Computed properties of PdAl2O4 (Fd-3m)

PdAl2O4 was derived from NiAl2O4 (P1) by replacing Ni by Pd.

We optimised the atoms and lattice with plane-wave PBEsol in Quantum ESPRESSO, keeping the symmetry. For comparison we relaxed it with the machine-learned potential PET-OMat-S.

Computing times, on virtual CPUs of a shared server
Method | k-points | One run
PBEsol (Quantum ESPRESSO) | 7×7×7 | 1.7 min on 2 CPUs
PET-OMat-S | n/a | under 1 s on 1 CPU
One run is the wall time to compute the 14-atom cell from scratch, at fixed geometry with those k-points, plus any analysis of its bands, orbitals and charges, which differs between methods.

The density of states is a broadened average over interpolated bands, and can be 20% or more from the value at the Fermi level itself.

The crystal is cubic (Fd-3m). Its primitive cell in fractional coordinates:
a, b, c = 5.868, 5.868, 5.868 Å; α, β, γ = 60°, 60°, 60°
O 0.2698 0.7698 0.6907
O 0.7302 0.2302 0.3093
O 0.6907 0.7698 0.2698
O 0.3093 0.2302 0.7302
O 0.2698 0.1907 0.2698
O 0.2698 0.7698 0.2698
O 0.7302 0.2302 0.7302
O 0.7302 0.8093 0.7302
Al 0 0 0.5
Al 0.5 0 0
Al 0.5 0.5 0.5
Al 0.5 0 0.5
Pd 0.875 0.375 0.875
Pd 0.125 0.625 0.125

Property | Method and value
Formation energy (eV/atom) | PBEsol gives −2.041
Volume per atom (Å³) | PBEsol gives 10.21, PET-OMat-S gives 10.72
Bulk modulus (GPa) | PET-OMat-S gives 183
Density of states within 0.4 eV of E_F (states/eV per atom) | PBEsol gives 0.59

It has no band gap in PBEsol, and the states at the Fermi level are mainly Pd d and O p.

At 0 K, PET-OMat-S finds no imaginary vibration at the zone centre.